Ba3SrCa4Bi4S2 (Amm2)

This crystal was derived from Sr2Ca2Bi2S (I4/mmm) by replacing 75% of the Sr by Ba in an ordered pattern.

VASP relaxed the cell in HSE06, with PBE PAW potentials (S, Ca_sv, Sr_sv, Ba_sv_GW, Bi_d), a 520 eV cutoff, Gaussian smearing of 0.02 eV, 25% exact exchange screened at 0.2 1/Å, and energies, forces and stresses corrected to twice the k-points along each axis by r2SCAN's change. A copy was also relaxed with r2SCAN (VASP).

Computing times, on virtual CPUs of a shared Intel Xeon server
Method | k-points | One run
HSE06 (VASP) | 2×2×2 | 17 min on 16 CPUs
r2SCAN (VASP) | 4×3×4 | 4.9 min on 8 CPUs
MGGAC (VASP) | 4×3×4 | 8.4 min on 4 CPUs
One run is the wall time to compute the 14-atom cell from scratch, at fixed geometry with those k-points, plus any analysis of its bands, orbitals and charges, which differs between methods. Semilocal runs correct the energies, forces and stresses of HSE06 (VASP) for a coarse k-mesh, and a single run's time leaves them out.

Spin-orbit coupling is left out of the properties listed below, though the crystal holds Bi. The formation energy's elemental references include the S8 molecule. The HSE06 k-mesh is coarse, which can put its gap about 0.05 eV off.

The crystal is orthorhombic (Amm2). Its primitive cell in POSCAR format:
Ba3SrCa4Bi4S2
1.0
5.2787 5.2787 0
5.2775 -5.2775 0
-2.6394 -2.6394 -9.0247
S Ca Ba Sr Bi
2 4 3 1 4
Direct
0.9997 0 0.9994
0.5046 0.5 0.0092
0.75 0.2494 0.0008
0.2507 0.7506 0.0008
0.75 0.7506 0.0008
0.2507 0.2494 0.0008
0.8258 0 0.6516
0.3268 0.5 0.6535
0.1735 0 0.347
0.6711 0.5 0.3422
0.6279 0 0.2558
0.1275 0.5 0.2549
0.8683 0.5 0.7367
0.3733 0 0.7466

Property | Method and value
Band gap (eV) | HSE06 gives 1.12, r2SCAN gives 0.93
Formation energy (eV/atom) | HSE06 gives −1.452, r2SCAN gives −1.538
Volume per atom (Å³) | HSE06 gives 35.92, r2SCAN gives 35.98
Harmonic-mean electron mass (m_e) | r2SCAN gives 0.240

In HSE06 the gap is nearly direct in this ordered cell. Local-orbital PBEsol in the program SIESTA disagrees on the harmonic-mean electron mass, giving 0.078 m_e. PBEsol in the program GPAW disagrees on the band gap, giving 0.51 eV. mBJ in the program VASP has no result, as it failed a test of convergence.

At 0 K, the machine-learned potential PET-OMAD-S finds a vibration that is very soft or unstable.